Relaxed structures: W2IrRh3Al2

The Ir and Rh atoms of W2IrRh3Al2 were arranged in different patterns on the sites that they share. All patterns used one cell of 16 atoms with 8 of these sites, and the atoms and the lattice relaxed.

W2IrRh3Al2 (Fmm2), relaxed in r2SCAN:
{"group": "Fmm2", "cell": {"a": 5.646, "b": 5.661, "c": 13.962}, "sites": [["Al", "8b", 0.25, 0.25, 0.2493], ["Ir", "4a", 0, 0, 0.8672], ["Rh", "4a", 0, 0, 0.1353], ["Rh", "4a", 0, 0, 0.364], ["Rh", "4a", 0, 0, 0.6352], ["W", "8b", 0.25, 0.25, 0.4998]]}

W2IrRh3Al2 (Fmm2), relaxed in PBEsol:
{"group": "Fmm2", "cell": {"a": 5.624, "b": 5.639, "c": 13.948}, "sites": [["Al", "8b", 0.25, 0.25, 0.2492], ["Ir", "4a", 0, 0, 0.868], ["Rh", "4a", 0, 0, 0.1345], ["Rh", "4a", 0, 0, 0.3648], ["Rh", "4a", 0, 0, 0.6344], ["W", "8b", 0.25, 0.25, 0.4999]]}

W2IrRh3Al2 (Cmcm), relaxed in PBEsol:
{"group": "Cmcm", "cell": {"a": 5.639, "b": 13.949, "c": 5.625}, "sites": [["Al", "8e", 0.2492, 0.5, 0], ["Ir", "4c", 0, 0.1179, 0.75], ["Rh", "4c", 0, 0.115, 0.25], ["Rh", "4c", 0, 0.3845, 0.25], ["Rh", "4c", 0, 0.3845, 0.75], ["W", "8d", 0.25, 0.25, 0]]}

W2IrRh3Al2 (Cmmm), relaxed in PBEsol:
{"group": "Cmmm", "cell": {"a": 5.638, "b": 13.952, "c": 5.624}, "sites": [["Al", "8m", 0.25, 0.25, 0.2514], ["Ir", "4i", 0, 0.1325, 0], ["Rh", "4i", 0, 0.365, 0], ["Rh", "4j", 0, 0.1345, 0.5], ["Rh", "4j", 0, 0.3658, 0.5], ["W", "8o", 0.2499, 0, 0.2487]]}

W2IrRh3Al2 (Amm2), relaxed in r2SCAN:
{"group": "Amm2", "cell": {"a": 2.823, "b": 5.66, "c": 13.966}, "sites": [["Al", "4e", 0.5, 0.2493, 0.2485], ["Ir", "2a", 0, 0, 0.8659], ["Rh", "2a", 0, 0, 0.1343], ["Rh", "2a", 0, 0, 0.3636], ["Rh", "2a", 0, 0, 0.6346], ["W", "4e", 0.5, 0.2499, 0.9991]]}

W2IrRh3Al2 (Amm2), relaxed in PBEsol:
{"group": "Amm2", "cell": {"a": 2.812, "b": 5.638, "c": 13.95}, "sites": [["Al", "4e", 0.5, 0.2491, 0.2484], ["Ir", "2a", 0, 0, 0.8667], ["Rh", "2a", 0, 0, 0.1335], ["Rh", "2a", 0, 0, 0.3645], ["Rh", "2a", 0, 0, 0.6338], ["W", "4e", 0.5, 0.25, 0.4992]]}
